Relaxed structures: Sr2PtAgAs2

In Sr2PtAgAs2, one Ag atom in 4 was replaced by Mg, Cd or Au. All runs used one cell of 24 atoms, in which the atoms and the lattice relaxed.

Mg substituting for Ag in Sr2PtAgAs2 (P-6m2), 1 in 4, relaxed in PBEsol (GPAW):
{"group": "P-6m2", "cell": {"a": 8.722, "c": 8.702}, "sites": [["Ag", "3k", 0.0007, 0.5004, 0.5], ["As", "1a", 0, 0, 0], ["As", "1d", "1/3", "2/3", 0.5], ["As", "3j", 0.501, 0.002, 0], ["As", "3k", 0.3319, 0.166, 0.5], ["Mg", "1b", 0, 0, 0.5], ["Pt", "1c", "1/3", "2/3", 0], ["Pt", "3j", 0.3331, 0.1666, 0], ["Sr", "2i", "2/3", "1/3", 0.2422], ["Sr", "6n", 0.1704, 0.3407, 0.2369]]}

Cd substituting for Ag in Sr2PtAgAs2 (P-6m2), 1 in 4, relaxed in PBEsol (GPAW):
{"group": "P-6m2", "cell": {"a": 8.726, "c": 8.718}, "sites": [["Ag", "3k", 0.0025, 0.5013, 0.5], ["As", "1a", 0, 0, 0], ["As", "1d", "1/3", "2/3", 0.5], ["As", "3j", 0.5007, 0.0013, 0], ["As", "3k", 0.3376, 0.1688, 0.5], ["Cd", "1b", 0, 0, 0.5], ["Pt", "1c", "1/3", "2/3", 0], ["Pt", "3j", 0.333, 0.1665, 0], ["Sr", "2i", "2/3", "1/3", 0.2387], ["Sr", "6n", 0.1693, 0.3386, 0.2362]]}

Au substituting for Ag in Sr2PtAgAs2 (P-6m2), 1 in 4, relaxed in PBEsol (GPAW):
{"group": "P-6m2", "cell": {"a": 8.679, "c": 8.742}, "sites": [["Ag", "3k", 0.0007, 0.5003, 0.5], ["As", "1a", 0, 0, 0], ["As", "1d", "1/3", "2/3", 0.5], ["As", "3j", 0.0004, 0.5002, 0], ["As", "3k", 0.3346, 0.1673, 0.5], ["Au", "1b", 0, 0, 0.5], ["Pt", "1c", "1/3", "2/3", 0], ["Pt", "3j", 0.3334, 0.1667, 0], ["Sr", "2i", "2/3", "1/3", 0.2416], ["Sr", "6n", 0.166, 0.332, 0.2436]]}
